Relaxed structures: Ti3Nb3Al2C4

Biaxial strain was applied to Ti3Nb3Al2C4 in the (10-10) plane. Positive strain is tensile. The atoms and the rest of the lattice relaxed, so that the only stress is the imposed one.

Ti3Nb3Al2C4 (P-3m1), relaxed in PBE (GPAW):
{"group": "P-3m1", "cell": {"a": 3.104, "c": 18.92}, "sites": [["Al", "2c", 0, 0, 0.2547], ["C", "2d", "1/3", "2/3", 0.0704], ["C", "2d", "1/3", "2/3", 0.4319], ["Nb", "1a", 0, 0, 0], ["Nb", "2d", "1/3", "2/3", 0.8653], ["Ti", "1b", 0, 0, 0.5], ["Ti", "2d", "1/3", "2/3", 0.6248]]}

Ti3Nb3Al2C4 (P-3m1), -3% biaxial strain in the (10-10) plane, relaxed in PBE (GPAW):
{"group": "C2/m", "cell": {"a": 5.462, "b": 3.011, "c": 18.352, "beta": 90.2}, "sites": [["Al", "4i", 0.0116, 0, 0.744], ["C", "4i", 0.1675, 0.5, 0.5687], ["C", "4i", 0.1688, 0.5, 0.9285], ["Nb", "2a", 0, 0, 0], ["Nb", "4i", 0.1617, 0.5, 0.137], ["Ti", "2c", 0, 0, 0.5], ["Ti", "4i", 0.1636, 0.5, 0.3735]]}

Ti3Nb3Al2C4 (P-3m1), -1.5% biaxial strain in the (10-10) plane, relaxed in PBE (GPAW):
{"group": "C2/m", "cell": {"a": 5.417, "b": 3.057, "c": 18.636, "beta": 90.1}, "sites": [["Al", "4i", 0.0054, 0, 0.7446], ["C", "4i", 0.167, 0.5, 0.5684], ["C", "4i", 0.1677, 0.5, 0.929], ["Nb", "2a", 0, 0, 0], ["Nb", "4i", 0.1644, 0.5, 0.1359], ["Ti", "2c", 0, 0, 0.5], ["Ti", "4i", 0.1652, 0.5, 0.3744]]}

Ti3Nb3Al2C4 (P-3m1), +1.5% biaxial strain in the (10-10) plane, relaxed in PBE (GPAW):
{"group": "C2/m", "cell": {"a": 5.337, "b": 3.15, "c": 19.204, "beta": 90.1}, "sites": [["Al", "4i", 0.0046, 0, 0.7459], ["C", "4i", 0.1657, 0.5, 0.0699], ["C", "4i", 0.1664, 0.5, 0.4322], ["Nb", "2a", 0, 0, 0], ["Nb", "4i", 0.1686, 0.5, 0.8665], ["Ti", "2c", 0, 0, 0.5], ["Ti", "4i", 0.168, 0.5, 0.6239]]}

Ti3Nb3Al2C4 (P-3m1), +3% biaxial strain in the (10-10) plane, relaxed in PBE (GPAW):
{"group": "C2/m", "cell": {"a": 5.303, "b": 3.197, "c": 19.488, "beta": 90.19}, "sites": [["Al", "4i", 0.0082, 0, 0.7467], ["C", "4i", 0.165, 0.5, 0.0693], ["C", "4i", 0.1663, 0.5, 0.4325], ["Nb", "2a", 0, 0, 0], ["Nb", "4i", 0.1703, 0.5, 0.8677], ["Ti", "2c", 0, 0, 0.5], ["Ti", "4i", 0.1692, 0.5, 0.6228]]}

Ti3Nb3Al2C4 (P-3m1), +3% biaxial strain in the (10-10) plane, other dimensions held, relaxed in PBE (GPAW):
{"group": "C2/m", "cell": {"a": 5.376, "b": 3.197, "c": 19.488, "beta": 90.0}, "sites": [["Al", "4i", 0.0051, 0, 0.747], ["C", "4i", 0.1654, 0.5, 0.0693], ["C", "4i", 0.1668, 0.5, 0.4325], ["Nb", "2a", 0, 0, 0], ["Nb", "4i", 0.1694, 0.5, 0.8683], ["Ti", "2c", 0, 0, 0.5], ["Ti", "4i", 0.1675, 0.5, 0.6225]]}
